Ni2Cr2O7 (C2/m)

The starting structure is that of Mn2V2O7 (C2/m), with Mn replaced by Ni, and V replaced by Cr.

VASP relaxed the atoms and the lattice in PBE+U, with PBE PAW potentials (O, Cr_pv, Ni_pv), a 520 eV cutoff, Gaussian smearing of 0.05 eV, U = 3.7 eV on Cr d, U = 6.2 eV on Ni d and 5×5×5 k-points along the computed cell's own vectors. r2SCAN was run once at that geometry, with no U, from the same starting spins. Its potential for Cr has the 3p shell in the core. The spins are collinear and spin–orbit coupling is left out, so no moment has an orbital part. An atom's moment is the part within a sphere round it, so the atoms' moments needn't add up to the cell's. In a test, such moments on V to Ni lay typically 0.2 to 0.4 μB from measured ordered moments. In a test, a search of spin orders like the one below ended with antiparallel spins for three in four known antiferromagnets, and with parallel ones for seven in eight ferromagnets.

Computing times, on virtual CPUs of a shared Intel Xeon server
Method | k-points | Work | Runs | Total CPU time
PBE+U (VASP) | 5×5×5 | 1 cell of 11 atoms, relaxed | 18 | 13 h
r2SCAN (VASP) | 5×5×5 | 1 cell of 11 atoms, fixed geometry | 1 | 23 min
A total includes any relaxation, mostly from another method's geometry, and further runs for band edges, spin states, other properties or references, whose cells and meshes can differ.

In a metal, r2SCAN tends to overstate moments. The PBE+U formation energy is against the pure elements, each relaxed by the same method but with no U on Cr or Ni. It includes the fitted corrections of Wang et al. (2021) that the Materials Project uses: −0.687 eV for each O, −1.999 eV for each Cr and −2.541 eV for each Ni. In a test on known compounds, such values lay typically 0.05 eV per atom from measured enthalpies, and over 0.18 in one case of ten. It doesn't show whether the crystal is stable against other compounds.

The crystal is monoclinic, C2/m (No. 12), with a = 6.089 Å, b = 8.783 Å, c = 5.009 Å, β = 100.0°. These and the sites are of the conventional cell, and the computed one has 11 atoms.

Element | Site | Position | Spin moment in PBE+U (μB) | Spin moment in r2SCAN (μB)
O | 2d | 0, 1/2, 1/2 | −0.27 | −0.16
O | 8j | 0.2278, 0.3330, 0.1995 | −0.07 | 0.01
O | 4i | 0.0754, 0, 0.2788 | −0.04 | 0.03
Cr | 4i | 0.2452, 0, 0.6156 | 1.55 | 1.35
Ni | 4g | 0, 0.1827, 0 | 1.77 | 1.62

Property | Method and value
Net spin moment of the 11-atom cell | PBE+U gives 6.00 μB, r2SCAN gives 6.00 μB
Formation energy | PBE+U gives −1.538 eV/atom
Volume | PBE+U gives 11.99 Å³ per atom

In PBE+U the state given has parallel spins, and no gap or one of under 0.1 eV. Its spins started with sizes of 4 μB on Cr and 1 μB on Ni. The crystal was first relaxed from a start with parallel spins, and two other patterns of signs were then tried at that geometry. The first state is the one given. The nearest other had antiparallel spins that cancel, and lay 143 meV per atom of Cr or Ni above it. An order that wasn't tried may lie lower. The relaxation kept the symmetry of the atoms and their starting spins. Any distortions of under 0.02 Å were then averaged out.